Relaxed structures: CoPt5

In CoPt5, every Pt atom was replaced by Cu, Ag or Ir. Each began in the structure of CoPt5, and the atoms and the lattice relaxed within its symmetry.

CoPt5 (P4/mmm), spin-polarized, relaxed in r2SCAN:
{"group": "P4/mmm", "cell": {"a": 2.734, "c": 11.773}, "sites": [["Co", "1a", 0, 0, 0], ["Pt", "1d", 0.5, 0.5, 0.5], ["Pt", "2g", 0, 0, 0.3277], ["Pt", "2h", 0.5, 0.5, 0.1515]]}

CoPt5 (P4/mmm), spin-polarized, relaxed in r2SCAN+rVV10:
{"group": "P4/mmm", "cell": {"a": 2.724, "c": 11.718}, "sites": [["Co", "1a", 0, 0, 0], ["Pt", "1d", 0.5, 0.5, 0.5], ["Pt", "2g", 0, 0, 0.3276], ["Pt", "2h", 0.5, 0.5, 0.1515]]}

CoPt5 (P4/mmm), spin-polarized, relaxed in HSE06:
{"group": "P4/mmm", "cell": {"a": 2.755, "c": 11.732}, "sites": [["Co", "1a", 0, 0, 0], ["Pt", "1d", 0.5, 0.5, 0.5], ["Pt", "2g", 0, 0, 0.3317], ["Pt", "2h", 0.5, 0.5, 0.1576]]}

CoCu5 (P4/mmm), spin-polarized, relaxed in r2SCAN:
{"group": "P4/mmm", "cell": {"a": 2.495, "c": 10.955}, "sites": [["Co", "1a", 0, 0, 0], ["Cu", "1d", 0.5, 0.5, 0.5], ["Cu", "2g", 0, 0, 0.3342], ["Cu", "2h", 0.5, 0.5, 0.1676]]}

CoCu5 (P4/mmm), spin-polarized, relaxed in r2SCAN+rVV10:
{"group": "P4/mmm", "cell": {"a": 2.485, "c": 10.906}, "sites": [["Co", "1a", 0, 0, 0], ["Cu", "1d", 0.5, 0.5, 0.5], ["Cu", "2g", 0, 0, 0.3342], ["Cu", "2h", 0.5, 0.5, 0.1677]]}

CoCu5 (P4/mmm), spin-polarized, relaxed in HSE06:
{"group": "P4/mmm", "cell": {"a": 2.53, "c": 11.289}, "sites": [["Co", "1a", 0, 0, 0], ["Cu", "1d", 0.5, 0.5, 0.5], ["Cu", "2g", 0, 0, 0.3361], ["Cu", "2h", 0.5, 0.5, 0.1704]]}

CoAg5 (P4/mmm), spin-polarized, unstable to distortion according to a learned potential, relaxed in r2SCAN:
{"group": "P4/mmm", "cell": {"a": 2.831, "c": 12.227}, "sites": [["Ag", "1d", 0.5, 0.5, 0.5], ["Ag", "2g", 0, 0, 0.3269], ["Ag", "2h", 0.5, 0.5, 0.1525], ["Co", "1a", 0, 0, 0]]}

CoAg5 (P4/mmm), spin-polarized, unstable to distortion according to a learned potential, relaxed in r2SCAN+rVV10:
{"group": "P4/mmm", "cell": {"a": 2.815, "c": 12.129}, "sites": [["Ag", "1d", 0.5, 0.5, 0.5], ["Ag", "2g", 0, 0, 0.327], ["Ag", "2h", 0.5, 0.5, 0.1529], ["Co", "1a", 0, 0, 0]]}

CoAg5 (P4/mmm), spin-polarized, unstable to distortion according to a learned potential, relaxed in HSE06:
{"group": "P4/mmm", "cell": {"a": 2.841, "c": 12.605}, "sites": [["Ag", "1d", 0.5, 0.5, 0.5], ["Ag", "2g", 0, 0, 0.329], ["Ag", "2h", 0.5, 0.5, 0.156], ["Co", "1a", 0, 0, 0]]}

CoIr5 (P4/mmm), spin-polarized, relaxed in r2SCAN:
{"group": "P4/mmm", "cell": {"a": 2.705, "c": 11.228}, "sites": [["Co", "1a", 0, 0, 0], ["Ir", "1d", 0.5, 0.5, 0.5], ["Ir", "2g", 0, 0, 0.3281], ["Ir", "2h", 0.5, 0.5, 0.1574]]}

CoIr5 (P4/mmm), spin-polarized, relaxed in r2SCAN+rVV10:
{"group": "P4/mmm", "cell": {"a": 2.698, "c": 11.188}, "sites": [["Co", "1a", 0, 0, 0], ["Ir", "1d", 0.5, 0.5, 0.5], ["Ir", "2g", 0, 0, 0.328], ["Ir", "2h", 0.5, 0.5, 0.1571]]}

CoIr5 (P4/mmm), spin-polarized, relaxed in HSE06:
{"group": "P4/mmm", "cell": {"a": 2.704, "c": 11.34}, "sites": [["Co", "1a", 0, 0, 0], ["Ir", "1d", 0.5, 0.5, 0.5], ["Ir", "2g", 0, 0, 0.3303], ["Ir", "2h", 0.5, 0.5, 0.1658]]}

CoCu5 (P4/mmm), held on the lattice of CoPt5, spin-polarized, relaxed in r2SCAN:
{"group": "P4/mmm", "cell": {"a": 2.734, "c": 11.773}, "sites": [["Co", "1a", 0, 0, 0], ["Cu", "1d", 0.5, 0.5, 0.5], ["Cu", "2g", 0, 0, 0.336], ["Cu", "2h", 0.5, 0.5, 0.1678]]}

CoCu5 (P4/mmm), held on the lattice of CoPt5, spin-polarized, relaxed in PBEsol:
{"group": "P4/mmm", "cell": {"a": 2.722, "c": 11.625}, "sites": [["Co", "1a", 0, 0, 0], ["Cu", "1d", 0.5, 0.5, 0.5], ["Cu", "2g", 0, 0, 0.3319], ["Cu", "2h", 0.5, 0.5, 0.161]]}

CoCu5 (P4/mmm), held on the lattice of CoPt5, spin-polarized, relaxed in r2SCAN+rVV10:
{"group": "P4/mmm", "cell": {"a": 2.724, "c": 11.718}, "sites": [["Co", "1a", 0, 0, 0], ["Cu", "1d", 0.5, 0.5, 0.5], ["Cu", "2g", 0, 0, 0.3358], ["Cu", "2h", 0.5, 0.5, 0.1681]]}

CoCu5 (P4/mmm), held on the lattice of CoPt5, spin-polarized, relaxed in HSE06:
{"group": "P4/mmm", "cell": {"a": 2.755, "c": 11.732}, "sites": [["Co", "1a", 0, 0, 0], ["Cu", "1d", 0.5, 0.5, 0.5], ["Cu", "2g", 0, 0, 0.338], ["Cu", "2h", 0.5, 0.5, 0.1719]]}
